Relaxed structures: ZrTiCu

In ZrTiCu, every Cu atom was replaced by Zn, Pd or Ag. Each began in the structure of ZrTiCu, and the atoms and the lattice relaxed within its symmetry.

ZrTiCu (P4/nmm), relaxed in r2SCAN-L (VASP):
{"group": "P4/nmm", "origin": 2, "cell": {"a": 3.08, "c": 10.926}, "sites": [["Cu", "2c", 0.25, 0.25, 0.2826], ["Ti", "2c", 0.25, 0.25, 0.5805], ["Zr", "2c", 0.25, 0.25, 0.8947]]}

ZrTiCu (P4/nmm), relaxed in r2SCAN+SOC (our DFT code):
{"group": "P4/nmm", "origin": 2, "cell": {"a": 3.074, "c": 10.889}, "sites": [["Cu", "2c", 0.25, 0.25, 0.2834], ["Ti", "2c", 0.25, 0.25, 0.5808], ["Zr", "2c", 0.25, 0.25, 0.8943]]}

ZrTiCu (P4/nmm), relaxed in vdW-DF2 (SIESTA):
{"group": "P4/nmm", "origin": 2, "cell": {"a": 3.135, "c": 11.126}, "sites": [["Cu", "2c", 0.25, 0.25, 0.2822], ["Ti", "2c", 0.25, 0.25, 0.5791], ["Zr", "2c", 0.25, 0.25, 0.8959]]}

ZrTiZn (P4/nmm), relaxed in PBEsol (our DFT code):
{"group": "P4/nmm", "origin": 2, "cell": {"a": 3.058, "c": 11.269}, "sites": [["Ti", "2c", 0.25, 0.25, 0.5776], ["Zn", "2c", 0.25, 0.25, 0.2762], ["Zr", "2c", 0.25, 0.25, 0.8959]]}

ZrTiZn (P4/nmm), relaxed in r2SCAN-L (VASP):
{"group": "P4/nmm", "origin": 2, "cell": {"a": 3.116, "c": 11.212}, "sites": [["Ti", "2c", 0.25, 0.25, 0.5779], ["Zn", "2c", 0.25, 0.25, 0.277], ["Zr", "2c", 0.25, 0.25, 0.8961]]}

ZrTiZn (P4/nmm), relaxed in r2SCAN+SOC (our DFT code):
{"group": "P4/nmm", "origin": 2, "cell": {"a": 3.132, "c": 11.098}, "sites": [["Ti", "2c", 0.25, 0.25, 0.5781], ["Zn", "2c", 0.25, 0.25, 0.2781], ["Zr", "2c", 0.25, 0.25, 0.8963]]}

ZrTiZn (P4/nmm), relaxed in HSE06 (our DFT code):
{"group": "P4/nmm", "origin": 2, "cell": {"a": 3.166, "c": 10.968}, "sites": [["Ti", "2c", 0.25, 0.25, 0.5772], ["Zn", "2c", 0.25, 0.25, 0.2771], ["Zr", "2c", 0.25, 0.25, 0.9001]]}

ZrTiPd (P4/nmm), relaxed in r2SCAN-L (VASP):
{"group": "P4/nmm", "origin": 2, "cell": {"a": 3.196, "c": 10.65}, "sites": [["Pd", "2c", 0.25, 0.25, 0.2778], ["Ti", "2c", 0.25, 0.25, 0.5788], ["Zr", "2c", 0.25, 0.25, 0.8984]]}

ZrTiPd (P4/nmm), relaxed in r2SCAN+SOC (our DFT code):
{"group": "P4/nmm", "origin": 2, "cell": {"a": 3.189, "c": 10.605}, "sites": [["Pd", "2c", 0.25, 0.25, 0.2782], ["Ti", "2c", 0.25, 0.25, 0.5793], ["Zr", "2c", 0.25, 0.25, 0.8977]]}

ZrTiPd (P4/nmm), relaxed in HSE06 (our DFT code):
{"group": "P4/nmm", "origin": 2, "cell": {"a": 3.19, "c": 10.566}, "sites": [["Pd", "2c", 0.25, 0.25, 0.2756], ["Ti", "2c", 0.25, 0.25, 0.5789], ["Zr", "2c", 0.25, 0.25, 0.8989]]}

ZrTiAg (P4/nmm), relaxed in PBEsol (our DFT code):
{"group": "P4/nmm", "origin": 2, "cell": {"a": 3.041, "c": 11.941}, "sites": [["Ag", "2c", 0.25, 0.25, 0.2766], ["Ti", "2c", 0.25, 0.25, 0.5725], ["Zr", "2c", 0.25, 0.25, 0.9053]]}

ZrTiAg (P4/nmm), relaxed in r2SCAN-L (VASP):
{"group": "P4/nmm", "origin": 2, "cell": {"a": 3.092, "c": 12.044}, "sites": [["Ag", "2c", 0.25, 0.25, 0.2765], ["Ti", "2c", 0.25, 0.25, 0.5718], ["Zr", "2c", 0.25, 0.25, 0.9066]]}

ZrTiAg (P4/nmm), relaxed in r2SCAN+SOC (our DFT code):
{"group": "P4/nmm", "origin": 2, "cell": {"a": 3.106, "c": 11.841}, "sites": [["Ag", "2c", 0.25, 0.25, 0.278], ["Ti", "2c", 0.25, 0.25, 0.5725], ["Zr", "2c", 0.25, 0.25, 0.9057]]}

ZrTiAg (P4/nmm), relaxed in HSE06 (our DFT code):
{"group": "P4/nmm", "origin": 2, "cell": {"a": 3.117, "c": 11.826}, "sites": [["Ag", "2c", 0.25, 0.25, 0.277], ["Ti", "2c", 0.25, 0.25, 0.5716], ["Zr", "2c", 0.25, 0.25, 0.9079]]}

ZrTiAg (P4/nmm), relaxed in vdW-DF2 (SIESTA):
{"group": "P4/nmm", "origin": 2, "cell": {"a": 3.156, "c": 12.319}, "sites": [["Ag", "2c", 0.25, 0.25, 0.2762], ["Ti", "2c", 0.25, 0.25, 0.5697], ["Zr", "2c", 0.25, 0.25, 0.9082]]}

ZrTiZn (P4/nmm), held on the lattice of ZrTiCu, relaxed in r2SCAN (our DFT code):
{"group": "P4/nmm", "origin": 2, "cell": {"a": 3.073, "c": 10.892}, "sites": [["Ti", "2c", 0.25, 0.25, 0.5784], ["Zn", "2c", 0.25, 0.25, 0.2783], ["Zr", "2c", 0.25, 0.25, 0.8954]]}

ZrTiZn (P4/nmm), held on the lattice of ZrTiCu, relaxed in PBEsol (our DFT code):
{"group": "P4/nmm", "origin": 2, "cell": {"a": 3.036, "c": 10.842}, "sites": [["Ti", "2c", 0.25, 0.25, 0.5781], ["Zn", "2c", 0.25, 0.25, 0.2777], ["Zr", "2c", 0.25, 0.25, 0.8952]]}

ZrTiZn (P4/nmm), held on the lattice of ZrTiCu, relaxed in r2SCAN-L (VASP):
{"group": "P4/nmm", "origin": 2, "cell": {"a": 3.08, "c": 10.925}, "sites": [["Ti", "2c", 0.25, 0.25, 0.5783], ["Zn", "2c", 0.25, 0.25, 0.278], ["Zr", "2c", 0.25, 0.25, 0.8954]]}

ZrTiZn (P4/nmm), held on the lattice of ZrTiCu, relaxed in r2SCAN+SOC (our DFT code):
{"group": "P4/nmm", "origin": 2, "cell": {"a": 3.074, "c": 10.889}, "sites": [["Ti", "2c", 0.25, 0.25, 0.5784], ["Zn", "2c", 0.25, 0.25, 0.2783], ["Zr", "2c", 0.25, 0.25, 0.8955]]}

ZrTiZn (P4/nmm), held on the lattice of ZrTiCu, relaxed in HSE06 (our DFT code):
{"group": "P4/nmm", "origin": 2, "cell": {"a": 3.086, "c": 10.904}, "sites": [["Ti", "2c", 0.25, 0.25, 0.5776], ["Zn", "2c", 0.25, 0.25, 0.2764], ["Zr", "2c", 0.25, 0.25, 0.8987]]}
